Relaxed structures: In6AlAs6Sb

Hydrostatic pressure was applied to In6AlAs6Sb. The atoms and the lattice relaxed at each pressure.

In6AlAs6Sb (R3m), relaxed in r2SCAN (our DFT code):
{"group": "R3m", "cell": {"a": 4.319, "c": 74.267}, "sites": [["Al", "3a", 0, 0, 0.1411], ["As", "3a", 0, 0, 0.108], ["As", "3a", 0, 0, 0.2514], ["As", "3a", 0, 0, 0.3939], ["As", "3a", 0, 0, 0.6798], ["As", "3a", 0, 0, 0.817], ["As", "3a", 0, 0, 0.9656], ["In", "3a", 0, 0, 0.0012], ["In", "3a", 0, 0, 0.2871], ["In", "3a", 0, 0, 0.4294], ["In", "3a", 0, 0, 0.5728], ["In", "3a", 0, 0, 0.7154], ["In", "3a", 0, 0, 0.8526], ["Sb", "3a", 0, 0, 0.5348]]}

In6AlAs6Sb (R3m), relaxed in GAM (VASP):
{"group": "R3m", "cell": {"a": 4.438, "c": 76.233}, "sites": [["Al", "3a", 0, 0, 0.1408], ["As", "3a", 0, 0, 0.1082], ["As", "3a", 0, 0, 0.2513], ["As", "3a", 0, 0, 0.394], ["As", "3a", 0, 0, 0.6799], ["As", "3a", 0, 0, 0.8169], ["As", "3a", 0, 0, 0.9656], ["In", "3a", 0, 0, 0.0013], ["In", "3a", 0, 0, 0.2871], ["In", "3a", 0, 0, 0.4296], ["In", "3a", 0, 0, 0.5727], ["In", "3a", 0, 0, 0.7155], ["In", "3a", 0, 0, 0.8526], ["Sb", "3a", 0, 0, 0.5345]]}

In6AlAs6Sb (R3m), relaxed in HISS+SOC (our DFT code):
{"group": "R3m", "cell": {"a": 4.287, "c": 73.672}, "sites": [["Al", "3a", 0, 0, 0.8588], ["As", "3a", 0, 0, 0.0345], ["As", "3a", 0, 0, 0.1828], ["As", "3a", 0, 0, 0.3203], ["As", "3a", 0, 0, 0.6062], ["As", "3a", 0, 0, 0.7487], ["As", "3a", 0, 0, 0.892], ["In", "3a", 0, 0, 0.1471], ["In", "3a", 0, 0, 0.2847], ["In", "3a", 0, 0, 0.4273], ["In", "3a", 0, 0, 0.5706], ["In", "3a", 0, 0, 0.713], ["In", "3a", 0, 0, 0.9989], ["Sb", "3a", 0, 0, 0.4652]]}

In6AlAs6Sb (R3m), at 1 GPa, relaxed in r2SCAN (our DFT code):
{"group": "R3m", "cell": {"a": 4.295, "c": 73.849}, "sites": [["Al", "3a", 0, 0, 0.1411], ["As", "3a", 0, 0, 0.1081], ["As", "3a", 0, 0, 0.2514], ["As", "3a", 0, 0, 0.3939], ["As", "3a", 0, 0, 0.6798], ["As", "3a", 0, 0, 0.8169], ["As", "3a", 0, 0, 0.9656], ["In", "3a", 0, 0, 0.0012], ["In", "3a", 0, 0, 0.2871], ["In", "3a", 0, 0, 0.4295], ["In", "3a", 0, 0, 0.5728], ["In", "3a", 0, 0, 0.7154], ["In", "3a", 0, 0, 0.8526], ["Sb", "3a", 0, 0, 0.5348]]}

In6AlAs6Sb (R3m), at 1 GPa, relaxed in PBEsol (our DFT code):
{"group": "R3m", "cell": {"a": 4.279, "c": 73.547}, "sites": [["Al", "3a", 0, 0, 0.8588], ["As", "3a", 0, 0, 0.0344], ["As", "3a", 0, 0, 0.1832], ["As", "3a", 0, 0, 0.3202], ["As", "3a", 0, 0, 0.6061], ["As", "3a", 0, 0, 0.7486], ["As", "3a", 0, 0, 0.892], ["In", "3a", 0, 0, 0.1476], ["In", "3a", 0, 0, 0.2846], ["In", "3a", 0, 0, 0.4272], ["In", "3a", 0, 0, 0.5705], ["In", "3a", 0, 0, 0.7129], ["In", "3a", 0, 0, 0.9988], ["Sb", "3a", 0, 0, 0.4652]]}

In6AlAs6Sb (R3m), at 1 GPa, relaxed in HISS+SOC (our DFT code):
{"group": "R3m", "cell": {"a": 4.266, "c": 73.296}, "sites": [["Al", "3a", 0, 0, 0.1412], ["As", "3a", 0, 0, 0.108], ["As", "3a", 0, 0, 0.2513], ["As", "3a", 0, 0, 0.3939], ["As", "3a", 0, 0, 0.6797], ["As", "3a", 0, 0, 0.8172], ["As", "3a", 0, 0, 0.9655], ["In", "3a", 0, 0, 0.0011], ["In", "3a", 0, 0, 0.2869], ["In", "3a", 0, 0, 0.4294], ["In", "3a", 0, 0, 0.5727], ["In", "3a", 0, 0, 0.7153], ["In", "3a", 0, 0, 0.8528], ["Sb", "3a", 0, 0, 0.5348]]}

In6AlAs6Sb (R3m), at 2 GPa, relaxed in r2SCAN (our DFT code):
{"group": "R3m", "cell": {"a": 4.272, "c": 73.476}, "sites": [["Al", "3a", 0, 0, 0.1412], ["As", "3a", 0, 0, 0.1081], ["As", "3a", 0, 0, 0.2514], ["As", "3a", 0, 0, 0.3939], ["As", "3a", 0, 0, 0.6798], ["As", "3a", 0, 0, 0.8169], ["As", "3a", 0, 0, 0.9656], ["In", "3a", 0, 0, 0.0012], ["In", "3a", 0, 0, 0.287], ["In", "3a", 0, 0, 0.4295], ["In", "3a", 0, 0, 0.5728], ["In", "3a", 0, 0, 0.7154], ["In", "3a", 0, 0, 0.8525], ["Sb", "3a", 0, 0, 0.5348]]}

In6AlAs6Sb (R3m), at 2 GPa, relaxed in PBEsol (our DFT code):
{"group": "R3m", "cell": {"a": 4.256, "c": 73.161}, "sites": [["Al", "3a", 0, 0, 0.8587], ["As", "3a", 0, 0, 0.0344], ["As", "3a", 0, 0, 0.1832], ["As", "3a", 0, 0, 0.3202], ["As", "3a", 0, 0, 0.6061], ["As", "3a", 0, 0, 0.7486], ["As", "3a", 0, 0, 0.8919], ["In", "3a", 0, 0, 0.1476], ["In", "3a", 0, 0, 0.2846], ["In", "3a", 0, 0, 0.4272], ["In", "3a", 0, 0, 0.5705], ["In", "3a", 0, 0, 0.7129], ["In", "3a", 0, 0, 0.9988], ["Sb", "3a", 0, 0, 0.4651]]}

In6AlAs6Sb (R3m), at 2 GPa, relaxed in HISS+SOC (our DFT code):
{"group": "R3m", "cell": {"a": 4.245, "c": 72.957}, "sites": [["Al", "3a", 0, 0, 0.1413], ["As", "3a", 0, 0, 0.108], ["As", "3a", 0, 0, 0.2513], ["As", "3a", 0, 0, 0.3939], ["As", "3a", 0, 0, 0.6797], ["As", "3a", 0, 0, 0.8171], ["As", "3a", 0, 0, 0.9655], ["In", "3a", 0, 0, 0.0011], ["In", "3a", 0, 0, 0.2869], ["In", "3a", 0, 0, 0.4295], ["In", "3a", 0, 0, 0.5727], ["In", "3a", 0, 0, 0.7153], ["In", "3a", 0, 0, 0.8528], ["Sb", "3a", 0, 0, 0.5348]]}

In6AlAs6Sb (R3m), at 4 GPa, relaxed in r2SCAN (our DFT code):
{"group": "R3m", "cell": {"a": 4.23, "c": 72.809}, "sites": [["Al", "3a", 0, 0, 0.1412], ["As", "3a", 0, 0, 0.1081], ["As", "3a", 0, 0, 0.2514], ["As", "3a", 0, 0, 0.3939], ["As", "3a", 0, 0, 0.6798], ["As", "3a", 0, 0, 0.8168], ["As", "3a", 0, 0, 0.9656], ["In", "3a", 0, 0, 0.0012], ["In", "3a", 0, 0, 0.287], ["In", "3a", 0, 0, 0.4295], ["In", "3a", 0, 0, 0.5728], ["In", "3a", 0, 0, 0.7154], ["In", "3a", 0, 0, 0.8524], ["Sb", "3a", 0, 0, 0.5349]]}

In6AlAs6Sb (R3m), at 4 GPa, relaxed in PBEsol (our DFT code):
{"group": "R3m", "cell": {"a": 4.214, "c": 72.468}, "sites": [["Al", "3a", 0, 0, 0.8587], ["As", "3a", 0, 0, 0.0344], ["As", "3a", 0, 0, 0.1834], ["As", "3a", 0, 0, 0.3202], ["As", "3a", 0, 0, 0.6061], ["As", "3a", 0, 0, 0.7486], ["As", "3a", 0, 0, 0.8919], ["In", "3a", 0, 0, 0.1477], ["In", "3a", 0, 0, 0.2846], ["In", "3a", 0, 0, 0.4272], ["In", "3a", 0, 0, 0.5705], ["In", "3a", 0, 0, 0.7129], ["In", "3a", 0, 0, 0.9988], ["Sb", "3a", 0, 0, 0.4651]]}

In6AlAs6Sb (R3m), at 4 GPa, relaxed in GAM (VASP):
{"group": "R3m", "cell": {"a": 4.317, "c": 74.238}, "sites": [["Al", "3a", 0, 0, 0.859], ["As", "3a", 0, 0, 0.0344], ["As", "3a", 0, 0, 0.1833], ["As", "3a", 0, 0, 0.3201], ["As", "3a", 0, 0, 0.606], ["As", "3a", 0, 0, 0.7486], ["As", "3a", 0, 0, 0.8918], ["In", "3a", 0, 0, 0.1476], ["In", "3a", 0, 0, 0.2845], ["In", "3a", 0, 0, 0.4273], ["In", "3a", 0, 0, 0.5704], ["In", "3a", 0, 0, 0.7129], ["In", "3a", 0, 0, 0.9987], ["Sb", "3a", 0, 0, 0.4653]]}

In6AlAs6Sb (R3m), at 4 GPa, relaxed in HISS+SOC (our DFT code):
{"group": "R3m", "cell": {"a": 4.208, "c": 72.365}, "sites": [["Al", "3a", 0, 0, 0.8587], ["As", "3a", 0, 0, 0.0345], ["As", "3a", 0, 0, 0.183], ["As", "3a", 0, 0, 0.3203], ["As", "3a", 0, 0, 0.6061], ["As", "3a", 0, 0, 0.7487], ["As", "3a", 0, 0, 0.892], ["In", "3a", 0, 0, 0.1473], ["In", "3a", 0, 0, 0.2847], ["In", "3a", 0, 0, 0.4273], ["In", "3a", 0, 0, 0.5705], ["In", "3a", 0, 0, 0.713], ["In", "3a", 0, 0, 0.9989], ["Sb", "3a", 0, 0, 0.4651]]}
